Relaxed structures: CoPt3GeSi3

In CoPt3GeSi3, every Pt atom was replaced by Ni or Pd. Each began in the structure of CoPt3GeSi3, and the atoms and the lattice relaxed within its symmetry.

CoNi3GeSi3 (Pm), relaxed in r2SCAN (VASP):
{"group": "Pm", "cell": {"a": 5.198, "b": 3.258, "c": 5.727, "beta": 90.21}, "sites": [["Co", "1b", 0.991, 0.5, 0.1969], ["Ge", "1b", 0.3146, 0.5, 0.923], ["Ni", "1a", 0.5109, 0, 0.6841], ["Ni", "1a", 0.9967, 0, 0.8049], ["Ni", "1b", 0.4944, 0.5, 0.3125], ["Si", "1a", 0.1769, 0, 0.4214], ["Si", "1a", 0.694, 0, 0.0864], ["Si", "1b", 0.8215, 0.5, 0.5709]]}

CoNi3GeSi3 (Pm), relaxed in PBEsol (VASP):
{"group": "Pm", "cell": {"a": 5.223, "b": 3.234, "c": 5.698, "beta": 90.22}, "sites": [["Co", "1b", 0.9902, 0.5, 0.1951], ["Ge", "1b", 0.3142, 0.5, 0.9222], ["Ni", "1a", 0.5124, 0, 0.6826], ["Ni", "1a", 0.9973, 0, 0.8064], ["Ni", "1b", 0.4931, 0.5, 0.3142], ["Si", "1a", 0.1781, 0, 0.4206], ["Si", "1a", 0.6938, 0, 0.0871], ["Si", "1b", 0.8209, 0.5, 0.5716]]}

CoPd3GeSi3 (Pm), relaxed in r2SCAN (VASP):
{"group": "Pm", "cell": {"a": 5.509, "b": 3.39, "c": 6.11, "beta": 90.13}, "sites": [["Co", "1b", 0.9931, 0.5, 0.201], ["Ge", "1b", 0.3124, 0.5, 0.9366], ["Pd", "1a", 0.5013, 0, 0.6856], ["Pd", "1a", 0.9949, 0, 0.8059], ["Pd", "1b", 0.496, 0.5, 0.3096], ["Si", "1a", 0.1616, 0, 0.4112], ["Si", "1a", 0.7098, 0, 0.0936], ["Si", "1b", 0.8309, 0.5, 0.5565]]}

CoNi3GeSi3 (Pm), held on the lattice of CoPt3GeSi3, relaxed in r2SCAN (VASP):
{"group": "Pm", "cell": {"a": 5.42, "b": 3.56, "c": 6.011, "beta": 90.1}, "sites": [["Co", "1b", 0.9973, 0.5, 0.7918], ["Ge", "1b", 0.3062, 0.5, 0.0795], ["Ni", "1a", 0.5015, 0, 0.3116], ["Ni", "1a", 0.9884, 0, 0.2039], ["Ni", "1b", 0.5046, 0.5, 0.6978], ["Si", "1a", 0.1794, 0, 0.5811], ["Si", "1a", 0.7073, 0, 0.9065], ["Si", "1b", 0.8153, 0.5, 0.4279]]}

CoNi3GeSi3 (Pm), held on the lattice of CoPt3GeSi3, relaxed in PBEsol (VASP):
{"group": "Pm", "cell": {"a": 5.397, "b": 3.552, "c": 5.975, "beta": 90.11}, "sites": [["Co", "1b", 0.9952, 0.5, 0.794], ["Ge", "1b", 0.3066, 0.5, 0.0821], ["Ni", "1a", 0.5043, 0, 0.3144], ["Ni", "1a", 0.9902, 0, 0.2021], ["Ni", "1b", 0.5005, 0.5, 0.6951], ["Si", "1a", 0.1818, 0, 0.5844], ["Si", "1a", 0.7078, 0, 0.9028], ["Si", "1b", 0.8137, 0.5, 0.4252]]}
